Relaxed structures: SrMoO4

In SrMoO4, one Mo atom in 4 was replaced by Ti or Ta. All runs used one cell of 24 atoms, in which the atoms and the lattice relaxed.

SrMoO4 (I41/a), relaxed in r2SCAN+D3(BJ)-ATM:
{"group": "I4_1/a", "origin": 2, "cell": {"a": 5.396, "c": 11.932}, "sites": [["Mo", "4a", 0, 0.25, 0.125], ["O", "16f", 0.1392, 0.0137, 0.2069], ["Sr", "4b", 0, 0.25, 0.625]]}

Ti substituting for Mo in SrMoO4 (I41/a), 1 in 4, spin-polarized, relaxed in r2SCAN:
24
Lattice="2.766 2.7038 6.0069 -2.766 -2.7038 6.0069 5.4298 -5.3055 0" pbc="T T T"
O 3.989 -4.602 2.014
O 1.309 -0.77 2.017
Ti 2.74 0.026 3.002
Sr -0.026 -2.678 3.056
O 3.419 -6.595 3.987
O 1.96 -4.067 3.987
O 3.541 -1.222 3.953
O 1.94 1.273 3.953
O 4.684 -4.061 5.045
O 0.738 -1.312 5.044
Sr 2.788 -2.579 5.943
Sr 2.693 2.63 5.943
Mo -0.025 -5.305 6.015
Mo -0.026 -0.051 6.015
O 4.131 -6.136 6.976
O 1.247 -4.526 6.976
O 4.234 -0.595 7.044
O 1.247 0.646 7.044
O 4.156 -3.357 8.021
O 1.405 -1.883 8.024
Sr 2.689 -5.331 9.009
Mo 5.455 -2.627 8.993
O 3.461 -3.897 11.052
O 1.977 -1.34 11.051

Ti substituting for Mo in SrMoO4 (I41/a), 1 in 4, spin-polarized, relaxed in PBEsol:
24
Lattice="2.6887 2.6944 5.9423 -2.6887 -2.6944 5.9423 5.3786 -5.3902 0" pbc="T T T"
O 3.962 -4.644 1.995
O 1.37 -0.799 1.993
Mo 2.69 -5.39 2.984
Sr 0 -2.695 2.977
Ti 2.689 0 2.97
O 3.439 -6.665 3.966
O 1.94 -4.115 3.966
O 3.507 -1.298 3.952
O 1.871 1.297 3.952
O 4.642 -4.137 4.949
O 0.782 -1.298 4.968
Mo -0.007 -5.364 5.932
Sr 2.714 -2.663 5.942
Mo 0.008 -0.025 5.932
Sr 2.664 2.663 5.942
O 4.099 -6.16 6.892
O 1.28 -4.619 6.892
O 4.123 -0.729 6.946
O 1.255 0.728 6.946
O 4.106 -3.441 7.938
O 1.32 -1.896 7.935
Sr 2.69 -5.39 8.904
O 3.426 -3.949 10.892
O 1.907 -1.397 10.91

Ti substituting for Mo in SrMoO4 (I41/a), 1 in 4, spin-polarized, relaxed in r2SCAN+D3(BJ)-ATM:
24
Lattice="2.7573 2.6945 5.9817 -2.7573 -2.6945 5.9817 5.4161 -5.2907 0" pbc="T T T"
O 3.98 -4.581 2.002
O 1.308 -0.775 2.003
Sr -0.025 -2.67 3.043
O 3.537 -1.218 3.941
O 1.928 1.267 3.941
O 3.417 -6.576 3.975
O 1.949 -4.055 3.975
O 4.666 -4.05 5.018
O 0.742 -1.309 5.02
Sr 2.78 -2.572 5.92
Sr 2.685 2.621 5.92
Mo -0.023 -5.289 5.989
Mo -0.027 -0.051 5.989
O 4.122 -6.125 6.951
O 1.245 -4.505 6.951
O 4.222 -0.602 7.018
O 1.243 0.652 7.018
O 4.144 -3.355 7.984
O 1.4 -1.871 7.985
Sr 2.683 -5.315 8.971
Ti -0.025 -2.67 8.971
Mo 5.441 -2.621 8.956
O 3.458 -3.886 11
O 1.966 -1.336 11.001

Ta substituting for Mo in SrMoO4 (I41/a), 1 in 4, spin-polarized, relaxed in PBEsol:
24
Lattice="2.7094 2.7015 5.9025 -2.7094 -2.7015 5.9025 5.4065 -5.3907 0" pbc="T T T"
Mo 2.685 -2.68 0.003
O 1.391 -0.836 1.913
O 3.972 -4.628 1.985
Mo 2.7 -5.394 2.961
Sr 5.41 -2.692 2.977
O 3.466 -6.663 3.939
O 1.934 -4.125 3.939
O 3.54 -1.307 3.963
O 1.873 1.313 3.963
O 4.625 -4.151 4.944
O 0.793 -1.256 4.893
Sr 2.714 -2.676 5.9
Mo 0.018 -0.016 5.905
Sr 2.698 2.682 5.9
O 4.166 -6.188 6.892
O 1.235 -4.599 6.892
O 4.149 -0.772 6.887
O 1.263 0.779 6.887
O 1.312 -1.859 7.816
O 4.138 -3.458 7.887
Ta -0.003 -2.698 8.838
Sr 2.706 0.003 8.833
O 3.485 -3.935 10.846
O 1.91 -1.439 10.795
